Relaxed structures: Sc2HfIn

Films of Sc2HfIn with (110) faces were cut to different thicknesses. Each has the bulk's composition, and bare surfaces. The in-plane lattice was held at the bulk's, and all atoms relaxed.

Sc2HfIn (P4/mmm), relaxed in r2SCAN+SOC:
{"group": "P4/mmm", "cell": {"a": 3.294, "c": 8.382}, "sites": [["Hf", "1c", 0.5, 0.5, 0], ["In", "1d", 0.5, 0.5, 0.5], ["Sc", "2g", 0, 0, 0.2552]]}

The (110) surface of Sc2HfIn (P4/mmm), 4.6 Å film, relaxed in r2SCAN:
8
Lattice="8.4115 0 0 0 4.6551 0 0 0 15.2935" pbc="T T F"
In 4.206 0 6.511
Sc 2.136 2.328 6.488
Sc 6.275 2.328 6.488
Hf 0 0 6.77
Hf 0 2.328 8.524
Sc 2.136 0 8.806
Sc 6.275 0 8.806
In 4.206 2.328 8.782

The (110) surface of Sc2HfIn (P4/mmm), 4.6 Å film, relaxed in PBEsol:
8
Lattice="8.3616 0 0 0 4.586 0 0 0 15.2935" pbc="T T F"
In 4.181 0 6.527
Sc 2.115 2.293 6.494
Sc 6.247 2.293 6.494
Hf 0 0 6.771
Hf 0 2.293 8.522
Sc 2.115 0 8.8
Sc 6.247 0 8.8
In 4.181 2.293 8.766

The (110) surface of Sc2HfIn (P4/mmm), 4.6 Å film, relaxed in r2SCAN+SOC:
8
Lattice="8.383 0 0 0 4.6582 0 0 0 15.2935" pbc="T T F"
In 4.192 0 6.512
Sc 2.126 2.329 6.484
Sc 6.257 2.329 6.484
Hf 0 0 6.77
Hf 0 2.329 8.523
Sc 2.126 0 8.81
Sc 6.257 0 8.81
In 4.192 2.329 8.781

The (110) surface of Sc2HfIn (P4/mmm), 6.9 Å film, relaxed in r2SCAN:
12
Lattice="8.4115 0 0 0 4.6551 0 0 0 17.5871" pbc="T T F"
In 4.206 0 6.257
Sc 2.229 2.328 6.501
Sc 6.182 2.328 6.501
Hf 0 0 6.963
Sc 2.309 0 8.794
Sc 6.103 0 8.794
Hf 0 2.328 8.794
In 4.206 2.328 8.794
Hf 0 0 10.624
Sc 2.229 2.328 11.086
Sc 6.182 2.328 11.086
In 4.206 0 11.33

The (110) surface of Sc2HfIn (P4/mmm), 6.9 Å film, relaxed in PBEsol:
12
Lattice="8.3616 0 0 0 4.586 0 0 0 17.5871" pbc="T T F"
In 4.181 0 6.319
Sc 2.182 2.293 6.523
Sc 6.18 2.293 6.523
Hf 0 0 6.967
Sc 2.275 0 8.794
Sc 6.087 0 8.794
Hf 0 2.293 8.794
In 4.181 2.293 8.794
Hf 0 0 10.62
Sc 2.182 2.293 11.064
Sc 6.18 2.293 11.064
In 4.181 0 11.268

The (110) surface of Sc2HfIn (P4/mmm), 6.9 Å film, relaxed in r2SCAN+SOC:
12
Lattice="8.383 0 0 0 4.6582 0 0 0 17.5871" pbc="T T F"
In 4.192 0 6.258
Sc 2.217 2.329 6.498
Sc 6.166 2.329 6.498
Hf 0 0 6.948
Sc 2.292 0 8.794
Sc 6.091 0 8.794
Hf 0 2.329 8.794
In 4.192 2.329 8.794
Hf 0 0 10.639
Sc 2.217 2.329 11.089
Sc 6.166 2.329 11.089
In 4.192 0 11.329

The (110) surface of Sc2HfIn (P4/mmm), 9.2 Å film, relaxed in r2SCAN:
16
Lattice="8.4115 0 0 0 4.6551 0 0 0 19.8806" pbc="T T F"
In 4.206 0 6.354
Sc 2.133 2.328 6.432
Sc 6.279 2.328 6.432
Hf 0 0 6.751
Hf 0 2.328 8.661
In 4.206 2.328 8.681
Sc 2.151 0 8.753
Sc 6.261 0 8.753
Sc 2.151 2.328 11.128
Sc 6.261 2.328 11.128
Hf 0 0 11.219
In 4.206 0 11.199
Hf 0 2.328 13.13
Sc 2.133 0 13.448
Sc 6.279 0 13.448
In 4.206 2.328 13.527

The (110) surface of Sc2HfIn (P4/mmm), 9.2 Å film, relaxed in PBEsol:
16
Lattice="8.3616 0 0 0 4.586 0 0 0 19.8806" pbc="T T F"
In 4.181 0 6.42
Sc 2.102 2.293 6.476
Sc 6.26 2.293 6.476
Hf 0 0 6.802
Hf 0 2.293 8.698
In 4.181 2.293 8.694
Sc 2.129 0 8.776
Sc 6.232 0 8.776
Sc 2.129 2.293 11.105
Sc 6.232 2.293 11.105
Hf 0 0 11.183
In 4.181 0 11.187
Hf 0 2.293 13.078
Sc 2.102 0 13.405
Sc 6.26 0 13.405
In 4.181 2.293 13.46

The (110) surface of Sc2HfIn (P4/mmm), 9.2 Å film, relaxed in r2SCAN+SOC:
16
Lattice="8.383 0 0 0 4.6582 0 0 0 19.8806" pbc="T T F"
In 4.192 0 6.353
Sc 2.122 2.329 6.429
Sc 6.261 2.329 6.429
Hf 0 0 6.751
Hf 0 2.329 8.664
In 4.192 2.329 8.679
Sc 2.144 0 8.755
Sc 6.239 0 8.755
Sc 2.144 2.329 11.126
Sc 6.239 2.329 11.126
Hf 0 0 11.217
In 4.192 0 11.201
Hf 0 2.329 13.129
Sc 2.122 0 13.451
Sc 6.261 0 13.451
In 4.192 2.329 13.528
